Crystal record: MgVO3 (Cmcm)

The starting structure is Materials Project mp-27186.

How was it computed?
Structure relaxed by r2SCAN in the program VASP. Also run on that structure: the hybrid PBE0 (VASP). Relaxed separately: PBEsol (VASP).

Computing times, on virtual CPUs of a shared AMD EPYC server
Method | k-points | One run
r2SCAN (VASP) | 6×6×6 | not given
r2SCAN (GPAW) | 6×6×6 | 13 min on 8 CPUs
PBEsol (VASP) | 6×6×6 | not given
r2SCAN+rVV10 (VASP) | 6×6×6 | not given
PBE0 (VASP) | 4×4×3 | not given
One run is the wall time to compute the 10-atom cell from scratch, at fixed geometry with those k-points, plus any analysis of its bands, orbitals and charges, which differs between methods.

Bulk MgVO3 was computed with parallel spins. At its relaxed geometry under PBEsol, the lower of two antiparallel starts ends within 15 meV per magnetic atom, so the true order is left open.

What does the calculation predict?
Property | Method and value
Band gap (eV) | r2SCAN gives 1.76, PBE0 gives 4.78, PBEsol gives 0.89
Formation energy (eV/atom) | r2SCAN gives −2.856, PBEsol gives −2.610
Spin moment per atom (μB) | r2SCAN gives 0.20, PBE0 gives 0.20, PBEsol gives 0.20
Volume per atom (Å³) | r2SCAN gives 13.86, PBEsol gives 13.86
Harmonic-mean electron mass (m_e) | r2SCAN gives 2.337

In r2SCAN the valence edge is mainly V d; the conduction edge is mainly V d.

What is known of its stability?
At 0 K, the machine-learned potential MACE-MPA-0 finds no imaginary vibration in a supercell of 80 atoms.

Where are the atoms?
The crystal is orthorhombic (Cmcm). Its primitive cell in POSCAR format:
MgVO3
1.0
2.6237 -5.0548 0
2.6237 5.0548 0
0 0 5.2254
O Mg V
6 2 2
Direct
0.238 0.238 0.2628
0.762 0.762 0.7628
0.762 0.762 0.2628
0.238 0.238 0.7628
0.7656 0.2344 0.0128
0.2344 0.7656 0.5128
0.5743 0.4257 0.0128
0.4257 0.5743 0.5128
0.9294 0.0706 0.0128
0.0706 0.9294 0.5128